Relaxed structures: Ti2WNi

A uniaxial stress strained Ti2WNi along [001]. Positive strain is tensile. The atoms and the rest of the lattice relaxed, so that the only stress is the imposed one.

Ti2WNi (Fm-3m), relaxed in TM (VASP):
{"group": "Fm-3m", "cell": {"a": 6.139}, "sites": [["Ni", "4b", 0, 0, 0.5], ["Ti", "8c", 0.25, 0.25, 0.25], ["W", "4a", 0, 0, 0]]}

Ti2WNi (Fm-3m), relaxed in HSEsol+SOC (our DFT code):
{"group": "Fm-3m", "cell": {"a": 6.087}, "sites": [["Ni", "4b", 0, 0, 0.5], ["Ti", "8c", 0.25, 0.25, 0.25], ["W", "4a", 0, 0, 0]]}

Ti2WNi (Fm-3m), +0.5% uniaxial strain along [001], relaxed in r2SCAN (our DFT code):
{"group": "I4/mmm", "cell": {"a": 4.34, "c": 6.177}, "sites": [["Ni", "2b", 0, 0, 0.5], ["Ti", "4d", 0, 0.5, 0.25], ["W", "2a", 0, 0, 0]]}

Ti2WNi (Fm-3m), +0.5% uniaxial strain along [001], relaxed in PBEsol (our DFT code):
{"group": "I4/mmm", "cell": {"a": 4.309, "c": 6.133}, "sites": [["Ni", "2b", 0, 0, 0.5], ["Ti", "4d", 0, 0.5, 0.25], ["W", "2a", 0, 0, 0]]}

Ti2WNi (Fm-3m), +0.5% uniaxial strain along [001], relaxed in LDA (VASP):
{"group": "I4/mmm", "cell": {"a": 4.27, "c": 6.079}, "sites": [["Ni", "2b", 0, 0, 0.5], ["Ti", "4d", 0, 0.5, 0.25], ["W", "2a", 0, 0, 0]]}

Ti2WNi (Fm-3m), +0.5% uniaxial strain along [001], relaxed in HSE06 (our DFT code):
{"group": "I4/mmm", "cell": {"a": 4.336, "c": 6.171}, "sites": [["Ni", "2b", 0, 0, 0.5], ["Ti", "4d", 0, 0.5, 0.25], ["W", "2a", 0, 0, 0]]}

Ti2WNi (Fm-3m), +0.5% uniaxial strain along [001], relaxed in HSEsol+SOC (our DFT code):
{"group": "I4/mmm", "cell": {"a": 4.298, "c": 6.118}, "sites": [["Ni", "2b", 0, 0, 0.5], ["Ti", "4d", 0, 0.5, 0.25], ["W", "2a", 0, 0, 0]]}

Ti2WNi (Fm-3m), +1% uniaxial strain along [001], relaxed in r2SCAN (our DFT code):
{"group": "I4/mmm", "cell": {"a": 4.333, "c": 6.208}, "sites": [["Ni", "2b", 0, 0, 0.5], ["Ti", "4d", 0, 0.5, 0.25], ["W", "2a", 0, 0, 0]]}

Ti2WNi (Fm-3m), +1% uniaxial strain along [001], relaxed in PBEsol (our DFT code):
{"group": "I4/mmm", "cell": {"a": 4.302, "c": 6.164}, "sites": [["Ni", "2b", 0, 0, 0.5], ["Ti", "4d", 0, 0.5, 0.25], ["W", "2a", 0, 0, 0]]}

Ti2WNi (Fm-3m), +1% uniaxial strain along [001], relaxed in LDA (VASP):
{"group": "I4/mmm", "cell": {"a": 4.264, "c": 6.109}, "sites": [["Ni", "2b", 0, 0, 0.5], ["Ti", "4d", 0, 0.5, 0.25], ["W", "2a", 0, 0, 0]]}

Ti2WNi (Fm-3m), +1% uniaxial strain along [001], relaxed in HSE06 (our DFT code):
{"group": "I4/mmm", "cell": {"a": 4.33, "c": 6.201}, "sites": [["Ni", "2b", 0, 0, 0.5], ["Ti", "4d", 0, 0.5, 0.25], ["W", "2a", 0, 0, 0]]}

Ti2WNi (Fm-3m), +1% uniaxial strain along [001], relaxed in HSEsol+SOC (our DFT code):
{"group": "I4/mmm", "cell": {"a": 4.292, "c": 6.148}, "sites": [["Ni", "2b", 0, 0, 0.5], ["Ti", "4d", 0, 0.5, 0.25], ["W", "2a", 0, 0, 0]]}

Ti2WNi (Fm-3m), +1.5% uniaxial strain along [001], relaxed in r2SCAN (our DFT code):
{"group": "I4/mmm", "cell": {"a": 4.327, "c": 6.238}, "sites": [["Ni", "2b", 0, 0, 0.5], ["Ti", "4d", 0, 0.5, 0.25], ["W", "2a", 0, 0, 0]]}

Ti2WNi (Fm-3m), +1.5% uniaxial strain along [001], relaxed in PBEsol (our DFT code):
{"group": "I4/mmm", "cell": {"a": 4.296, "c": 6.194}, "sites": [["Ni", "2b", 0, 0, 0.5], ["Ti", "4d", 0, 0.5, 0.25], ["W", "2a", 0, 0, 0]]}

Ti2WNi (Fm-3m), +1.5% uniaxial strain along [001], relaxed in LDA (VASP):
{"group": "I4/mmm", "cell": {"a": 4.257, "c": 6.14}, "sites": [["Ni", "2b", 0, 0, 0.5], ["Ti", "4d", 0, 0.5, 0.25], ["W", "2a", 0, 0, 0]]}

Ti2WNi (Fm-3m), +1.5% uniaxial strain along [001], relaxed in TM (VASP):
{"group": "I4/mmm", "cell": {"a": 4.322, "c": 6.232}, "sites": [["Ni", "2b", 0, 0, 0.5], ["Ti", "4d", 0, 0.5, 0.25], ["W", "2a", 0, 0, 0]]}

Ti2WNi (Fm-3m), +1.5% uniaxial strain along [001], relaxed in HSE06 (our DFT code):
{"group": "I4/mmm", "cell": {"a": 4.324, "c": 6.232}, "sites": [["Ni", "2b", 0, 0, 0.5], ["Ti", "4d", 0, 0.5, 0.25], ["W", "2a", 0, 0, 0]]}

Ti2WNi (Fm-3m), +1.5% uniaxial strain along [001], relaxed in HSEsol+SOC (our DFT code):
{"group": "I4/mmm", "cell": {"a": 4.286, "c": 6.179}, "sites": [["Ni", "2b", 0, 0, 0.5], ["Ti", "4d", 0, 0.5, 0.25], ["W", "2a", 0, 0, 0]]}

Ti2WNi (Fm-3m), +1.5% uniaxial strain along [001], other dimensions held, relaxed in r2SCAN (our DFT code):
{"group": "I4/mmm", "cell": {"a": 4.346, "c": 6.238}, "sites": [["Ni", "2b", 0, 0, 0.5], ["Ti", "4d", 0, 0.5, 0.25], ["W", "2a", 0, 0, 0]]}

Ti2WNi (Fm-3m), +1.5% uniaxial strain along [001], other dimensions held, relaxed in PBEsol (our DFT code):
{"group": "I4/mmm", "cell": {"a": 4.315, "c": 6.194}, "sites": [["Ni", "2b", 0, 0, 0.5], ["Ti", "4d", 0, 0.5, 0.25], ["W", "2a", 0, 0, 0]]}

Ti2WNi (Fm-3m), +1.5% uniaxial strain along [001], other dimensions held, relaxed in LDA (VASP):
{"group": "I4/mmm", "cell": {"a": 4.277, "c": 6.14}, "sites": [["Ni", "2b", 0, 0, 0.5], ["Ti", "4d", 0, 0.5, 0.25], ["W", "2a", 0, 0, 0]]}

Ti2WNi (Fm-3m), +1.5% uniaxial strain along [001], other dimensions held, relaxed in HSE06 (our DFT code):
{"group": "I4/mmm", "cell": {"a": 4.342, "c": 6.232}, "sites": [["Ni", "2b", 0, 0, 0.5], ["Ti", "4d", 0, 0.5, 0.25], ["W", "2a", 0, 0, 0]]}

Ti2WNi (Fm-3m), +1.5% uniaxial strain along [001], other dimensions held, relaxed in HSEsol+SOC (our DFT code):
{"group": "I4/mmm", "cell": {"a": 4.304, "c": 6.179}, "sites": [["Ni", "2b", 0, 0, 0.5], ["Ti", "4d", 0, 0.5, 0.25], ["W", "2a", 0, 0, 0]]}
